Relaxed structures: KInP2S7

In KInP2S7, one P atom in 6 was replaced by Si or Ge. All runs used one cell of 33 atoms, in which the atoms and the lattice relaxed.

KInP2S7 (C2), relaxed in r2SCAN:
{"group": "C2", "cell": {"a": 8.812, "b": 10.079, "c": 6.481, "beta": 99.84}, "sites": [["In", "2a", 0, 0.5037, 0], ["K", "2b", 0, 0.0514, 0.5], ["P", "4c", 0.2028, 0.8412, 0.0848], ["S", "2a", 0, 0.962, 0], ["S", "4c", 0.1556, 0.6787, 0.2469], ["S", "4c", 0.1669, 0.4646, 0.7102], ["S", "4c", 0.2012, 0.3162, 0.1726]]}

KInP2S7 (C2), relaxed in PBEsol:
{"group": "C2", "cell": {"a": 8.773, "b": 9.978, "c": 6.349, "beta": 99.97}, "sites": [["In", "2a", 0, 0.5023, 0], ["K", "2b", 0, 0.0584, 0.5], ["P", "4c", 0.2025, 0.8404, 0.0869], ["S", "2a", 0, 0.9636, 0], ["S", "4c", 0.1544, 0.6771, 0.2548], ["S", "4c", 0.1663, 0.4656, 0.7034], ["S", "4c", 0.2008, 0.314, 0.1761]]}

Si substituting for P in KInP2S7 (C2), 1 in 6, relaxed in r2SCAN:
33
Lattice="-7.5386 4.5275 5.0351 -7.4368 4.5173 -4.9348 -4.8691 -8.5099 0.0523" pbc="T T T"
S -7.954 -1.199 -3.067
S -11.884 1.74 -3.042
S -11.639 -2.203 -1.784
S -8.212 2.759 -1.753
S -4.96 -2.358 -1.746
P -6.386 1.957 -1.481
P -6.787 -1.57 -1.447
P -13.462 -1.411 -1.438
P -13.025 2.102 -1.416
S -5.279 3.125 -0.261
S -7.872 -2.698 -0.175
S -14.52 -2.586 -0.179
S -6.58 0.206 -0.246
S -13.22 0.335 -0.202
K -3.251 0.148 -0.061
S -11.959 3.255 -0.141
In -5.728 -4.222 0.092
K -9.9 0.22 0.078
In -12.302 -3.954 0.201
K -16.525 0.411 0.22
In -14.151 4.667 0.178
S -10.974 -2.545 1.841
S -7.174 -5.505 1.893
S -8.825 3.141 1.851
S -12.798 6.066 1.921
S -7.434 -1.639 3.249
S -5.912 1.898 3.242
S -14.079 -1.358 3.296
Si -12.176 -2.207 3.52
P -7.723 2.755 3.515
S -8.882 1.565 4.693
S -7.493 4.481 4.719
S -11.07 -1.055 4.898

Si substituting for P in KInP2S7 (C2), 1 in 6, relaxed in PBEsol:
33
Lattice="-7.5359 4.5968 4.9738 -7.4195 4.5915 -4.8572 -4.6739 -8.3325 0.0646" pbc="T T T"
S -7.896 -1.092 -3.003
S -11.72 1.95 -2.974
S -11.479 -1.97 -1.787
S -8.161 2.843 -1.747
P -6.687 -1.454 -1.404
P -13.297 -1.181 -1.385
P -6.327 2.055 -1.446
P -12.892 2.307 -1.36
S -6.499 0.316 -0.195
S -3.362 -5.422 -0.058
S -9.916 -5.095 -0.146
S -7.749 -2.583 -0.107
S -14.328 -2.37 -0.111
K -3.208 0.221 -0.11
S -13.058 0.551 -0.131
S -11.864 3.481 -0.069
K -9.781 0.374 -0.033
In -5.592 -4.081 0.113
K -16.341 0.654 0.074
In -12.094 -3.703 0.222
In -14.092 4.837 0.201
S -10.74 -2.319 1.848
S -8.846 3.238 1.835
S -7.066 -5.33 1.895
S -12.717 6.233 1.904
S -7.33 -1.534 3.187
S -13.888 -1.122 3.239
S -5.912 1.974 3.173
S -12.389 2.37 3.243
Si -11.986 -1.969 3.497
P -7.72 2.837 3.482
S -8.872 1.636 4.677
S -7.487 4.551 4.712

Ge substituting for P in KInP2S7 (C2), 1 in 6, relaxed in r2SCAN:
33
Lattice="-7.5854 4.5822 5.0966 -7.4574 4.5595 -4.9227 -4.8093 -8.4797 0.0519" pbc="T T T"
S -7.949 -1.164 -3.032
S -11.919 1.849 -2.983
S -11.638 -2.115 -1.819
S -8.217 2.799 -1.752
S -4.945 -2.301 -1.707
S -14.914 2.927 -1.591
P -6.39 2 -1.476
P -6.773 -1.52 -1.412
P -13.453 -1.339 -1.414
P -13.053 2.178 -1.342
S -5.284 3.188 -0.274
S -14.479 -2.542 -0.152
S -6.578 0.265 -0.222
S -13.203 0.389 -0.152
S -3.474 -5.472 -0.103
S -7.858 -2.632 -0.127
S -12 3.331 -0.057
K -3.242 0.187 -0.019
K -9.894 0.301 -0.039
In -5.727 -4.173 0.136
In -12.256 -3.889 0.204
In -14.201 4.732 0.247
K -16.485 0.443 0.42
S -10.906 -2.444 1.782
S -7.174 -5.454 1.934
S -8.827 3.188 1.89
S -12.854 6.14 1.99
S -5.938 1.91 3.294
S -14.162 -1.203 3.383
Ge -12.173 -2.087 3.511
P -7.739 2.786 3.558
S -8.914 1.606 4.75
S -7.527 4.489 4.787

Ge substituting for P in KInP2S7 (C2), 1 in 6, relaxed in PBEsol:
33
Lattice="-7.5433 4.6337 5.0313 -7.4018 4.6143 -4.8417 -4.6382 -8.3483 0.0624" pbc="T T T"
S -7.884 -1.078 -2.964
S -11.715 1.999 -2.906
S -11.455 -1.945 -1.824
S -8.125 2.869 -1.759
S -4.833 -2.198 -1.687
S -14.756 3.048 -1.572
P -6.666 -1.425 -1.364
P -13.266 -1.17 -1.368
P -6.297 2.071 -1.444
P -12.885 2.319 -1.281
S -9.843 -5.072 -0.177
S -6.483 0.354 -0.168
S -9.635 5.955 -0.167
S -7.727 -2.537 -0.053
K -9.756 0.418 -0.122
S -13.015 0.539 -0.084
S -3.319 -5.35 -0.037
K -3.192 0.248 -0.042
S -11.869 3.484 0.026
In -5.586 -4.061 0.152
In -12.028 -3.7 0.205
In -14.092 4.854 0.261
K -16.265 0.615 0.351
S -10.66 -2.265 1.766
S -7.071 -5.311 1.922
S -8.796 3.261 1.853
S -12.703 6.24 1.97
S -5.894 1.963 3.229
S -13.951 -1.022 3.327
Ge -11.958 -1.909 3.48
P -7.695 2.847 3.513
S -8.871 1.659 4.713
S -7.481 4.54 4.761
